Relaxed structures: HfZrSnS6

Biaxial strain was applied to HfZrSnS6 in the (0001) plane. Positive strain is tensile. The atoms and the rest of the lattice relaxed, so that the only stress is the imposed one.

HfZrSnS6 (P3m1), -2% biaxial strain in the (0001) plane, relaxed in PBE+D3(BJ) (VASP):
{"group": "P3m1", "cell": {"a": 3.559, "c": 17.446}, "sites": [["Hf", "1a", 0, 0, 0.3348], ["S", "1b", "1/3", "2/3", 0.0865], ["S", "1b", "1/3", "2/3", 0.4192], ["S", "1b", "1/3", "2/3", 0.7513], ["S", "1c", "2/3", "1/3", 0.2504], ["S", "1c", "2/3", "1/3", 0.5798], ["S", "1c", "2/3", "1/3", 0.9128], ["Sn", "1a", 0, 0, 0.9996], ["Zr", "1a", 0, 0, 0.6655]]}

HfZrSnS6 (P3m1), -1% biaxial strain in the (0001) plane, relaxed in PBE+D3(BJ) (VASP):
{"group": "P3m1", "cell": {"a": 3.595, "c": 17.365}, "sites": [["Hf", "1a", 0, 0, 0.3346], ["S", "1b", "1/3", "2/3", 0.0861], ["S", "1b", "1/3", "2/3", 0.4185], ["S", "1b", "1/3", "2/3", 0.751], ["S", "1c", "2/3", "1/3", 0.2508], ["S", "1c", "2/3", "1/3", 0.5805], ["S", "1c", "2/3", "1/3", 0.9131], ["Sn", "1a", 0, 0, 0.9996], ["Zr", "1a", 0, 0, 0.6657]]}

HfZrSnS6 (P3m1), +1% biaxial strain in the (0001) plane, relaxed in PBE+D3(BJ) (VASP):
{"group": "P3m1", "cell": {"a": 3.668, "c": 17.194}, "sites": [["Hf", "1a", 0, 0, 0.3344], ["S", "1b", "1/3", "2/3", 0.0855], ["S", "1b", "1/3", "2/3", 0.4171], ["S", "1b", "1/3", "2/3", 0.7502], ["S", "1c", "2/3", "1/3", 0.2516], ["S", "1c", "2/3", "1/3", 0.582], ["S", "1c", "2/3", "1/3", 0.9137], ["Sn", "1a", 0, 0, 0.9996], ["Zr", "1a", 0, 0, 0.666]]}

HfZrSnS6 (P3m1), +2% biaxial strain in the (0001) plane, relaxed in PBE+D3(BJ) (VASP):
{"group": "P3m1", "cell": {"a": 3.704, "c": 17.101}, "sites": [["Hf", "1a", 0, 0, 0.3342], ["S", "1b", "1/3", "2/3", 0.0852], ["S", "1b", "1/3", "2/3", 0.4163], ["S", "1b", "1/3", "2/3", 0.7498], ["S", "1c", "2/3", "1/3", 0.252], ["S", "1c", "2/3", "1/3", 0.5827], ["S", "1c", "2/3", "1/3", 0.914], ["Sn", "1a", 0, 0, 0.9996], ["Zr", "1a", 0, 0, 0.6662]]}

HfZrSnS6 (P3m1), +2% biaxial strain in the (0001) plane, other dimensions held, relaxed in PBE+D3(BJ) (VASP):
{"group": "P3m1", "cell": {"a": 3.704, "c": 17.238}, "sites": [["Hf", "1a", 0, 0, 0.3343], ["S", "1b", "1/3", "2/3", 0.0846], ["S", "1b", "1/3", "2/3", 0.4159], ["S", "1b", "1/3", "2/3", 0.7491], ["S", "1c", "2/3", "1/3", 0.2527], ["S", "1c", "2/3", "1/3", 0.5831], ["S", "1c", "2/3", "1/3", 0.9146], ["Sn", "1a", 0, 0, 0.9996], ["Zr", "1a", 0, 0, 0.666]]}
